Orthorhombic TbMnB4 from first principles

The starting structure is Materials Project mp-1191670.

VASP relaxed the atoms and the lattice in PBE, with PBE PAW potentials (B, Mn_pv, Tb_3), a 520 eV cutoff, Gaussian smearing of 0.1 eV and 5×2×8 k-points along the computed cell's own vectors. The spins are collinear and spin–orbit coupling is left out, so no moment has an orbital part. An atom's moment is the part within a sphere round it, so the atoms' moments needn't add up to the cell's. In a test, such moments on V to Ni lay typically 0.2 to 0.4 μB from measured ordered moments. In a test, a search of spin orders like the one below ended with antiparallel spins for three in four known antiferromagnets, and with parallel ones for seven in eight ferromagnets.

Computing times, on virtual CPUs of a shared Intel Xeon server
Method | k-points | Work | Runs | Total CPU time
PBE (VASP) | 5×2×8 | 1 cell of 24 atoms, relaxed | 4 | 2 h
A total includes any relaxation, mostly from another method's geometry, and further runs for band edges, spin states, other properties or references, whose cells and meshes can differ.

The 4f electrons of Tb are frozen in the core, as in Tb³⁺, so no computed moment includes theirs. By Hund's rules the free ion has 9 μB, from spin and orbit together, and a crystal's field can lower that. The PBE formation energy is against the pure elements, each relaxed by the same method, and has no fitted corrections. In a test on known compounds, such values lay typically 0.05 eV per atom from measured enthalpies, and over 0.18 in one case of ten. It doesn't show whether the crystal is stable against other compounds.

The crystal is orthorhombic (Pbam). Its 24-atom cell in extended XYZ format, in Å:
24
Lattice="5.917 0 0 0 11.4473 0 0 0 3.4178" pbc="T T T"
B 4.614 2.098 1.709
B 1.303 9.349 1.709
B 1.656 3.625 1.709
B 4.261 7.822 1.709
B 5.096 0.37 1.709
B 0.821 11.077 1.709
B 2.138 5.354 1.709
B 3.779 6.094 1.709
B 5.255 5.196 1.709
B 0.662 6.251 1.709
B 2.296 0.527 1.709
B 3.621 10.92 1.709
B 5.769 3.544 1.709
B 0.148 7.903 1.709
B 2.811 2.18 1.709
B 3.106 9.268 1.709
Mn 3.709 0.956 0
Mn 2.208 10.491 0
Mn 0.751 4.767 0
Mn 5.166 6.68 0
Tb 3.703 4.002 0
Tb 2.214 7.446 0
Tb 0.744 1.722 0
Tb 5.173 9.725 0

Spin moments in μB, without the 4f electrons of Tb, in the same order of atoms:
PBE: −0.01 −0.01 −0.01 −0.01 0.00 0.00 0.00 0.00 −0.02 −0.02 −0.02 −0.02 −0.01 −0.01 −0.01 −0.01 0.99 0.99 0.99 0.99 −0.04 −0.04 −0.04 −0.04

Net spin moment of the 24-atom cell, without the 4f electrons of Tb: PBE gives 3.65 μB
Formation energy: PBE gives −0.639 eV/atom
Volume: PBE gives 9.65 Å³ per atom

In PBE the state given has parallel spins, and no gap or one of under 0.1 eV. Its spins started with sizes of 4 μB on Mn. The crystal was first relaxed from a start with parallel spins, and two other patterns of signs were then tried at that geometry. The first state is the one given. The nearest other had antiparallel spins that cancel, and lay 6 meV per atom of Mn above it. So small a difference leaves the true order open. The relaxation kept the symmetry of the atoms and their starting spins. Any distortions of under 0.02 Å were then averaged out.